Relaxed structures: Ge3Si7

One point defect at a time was put into Ge3Si7: Si vacancy (site 2 of 7); Si vacancy (site 7 of 7); Ge interstitial. The perfect cell has 30 atoms. Its lattice was held, and the atoms relaxed.

A neutral Si vacancy (site 2 of 7) in Ge3Si7 (Cm), 30-atom cell, relaxed in PBEsol (GPAW):
29
Lattice="5.8463 3.3754 0.0017 0.001 6.7491 0.0008 0.0031 -2.2477 15.8872" pbc="T T T"
Ge 3.909 2.258 0.757
Ge 1.95 5.614 0.79
Ge 5.836 5.632 0.758
Si 1.95 1.139 1.623
Si 3.909 4.495 1.652
Si 5.837 7.869 1.653
Si 1.949 1.146 4.014
Si 3.917 4.488 4.032
Si 5.828 7.862 4.033
Ge 0.041 -0.022 4.901
Ge 1.949 3.413 4.903
Ge 3.857 6.727 4.905
Si 0.079 -0.049 7.363
Si 1.948 3.458 7.364
Si 3.817 6.7 7.367
Si 3.898 2.246 7.982
Si 5.845 5.62 7.982
Si 1.946 5.616 8.571
Si 3.904 2.254 10.319
Si 5.847 5.627 10.32
Si 1.953 0.954 10.873
Si 0.166 4.592 10.864
Si 3.741 4.592 10.87
Si 1.953 1.089 13.261
Si 0.05 4.528 13.256
Si 3.859 4.528 13.26
Ge 5.836 3.389 14.14
Ge 3.918 6.764 14.138
Ge 1.953 3.366 14.159

A neutral Si vacancy (site 7 of 7) in Ge3Si7 (Cm), 30-atom cell, relaxed in PBEsol (GPAW):
29
Lattice="5.8463 3.3754 0.0017 0.001 6.7491 0.0008 0.0031 -2.2477 15.8872" pbc="T T T"
Ge 1.694 5.49 1.029
Ge 5.846 5.912 1.043
Ge 4.153 8.865 1.028
Si 1.956 1.129 1.606
Si 3.891 4.503 1.607
Si 0.003 4.489 3.457
Si 1.952 1.121 3.939
Si 3.896 4.495 3.939
Ge 0.001 -0.09 4.66
Ge 1.874 3.413 4.668
Ge 3.976 6.788 4.667
Si 0.001 -0.035 7.117
Si 1.918 3.39 7.122
Si 3.933 6.765 7.122
Si 0.002 2.231 7.93
Si 3.884 2.258 7.916
Si 1.966 5.633 7.916
Si 0.003 2.241 10.333
Si 3.891 2.256 10.308
Si 1.96 5.631 10.308
Si 1.96 1.121 11.131
Si 0.003 4.512 11.107
Si 3.892 4.495 11.132
Si 1.96 1.125 13.518
Si 0.004 4.517 13.502
Si 3.892 4.499 13.519
Ge 0.003 0.041 14.393
Ge 1.917 3.363 14.388
Ge 3.936 6.738 14.387

A neutral Ge interstitial in Ge3Si7 (Cm), 30-atom cell, relaxed in PBEsol (GPAW):
31
Lattice="5.8463 3.3754 0.0017 0.001 6.7491 0.0008 0.0031 -2.2477 15.8872" pbc="T T T"
Ge 3.899 2.199 0.917
Ge 1.942 5.578 0.857
Ge 0.003 2.181 0.987
Si 1.967 1.054 1.708
Si 3.87 4.446 1.698
Si 0.01 4.462 1.693
Si 1.954 1.074 4.03
Si 0.008 4.466 4.017
Si 3.893 4.455 4.024
Ge 1.945 3.329 4.816
Ge 5.846 3.339 4.826
Ge 3.914 6.708 4.813
Si 0.015 -0.014 7.216
Si 1.954 3.357 7.204
Si 3.928 6.734 7.2
Si 3.903 2.237 7.924
Si 1.981 5.613 7.917
Si 0.016 2.234 7.975
Si 0.024 2.197 10.33
Si 3.901 2.243 10.274
Si 2.012 5.62 10.266
Si 0.05 4.481 10.948
Si 1.974 1.091 11.08
Si 3.918 4.471 11.095
Ge 4.545 1.755 13.012
Si 1.261 5.169 13.016
Si 1.917 0.968 13.438
Si 3.852 4.392 13.455
Ge 1.889 3.25 14.298
Ge 5.816 3.456 14.449
Ge 3.855 6.607 14.378
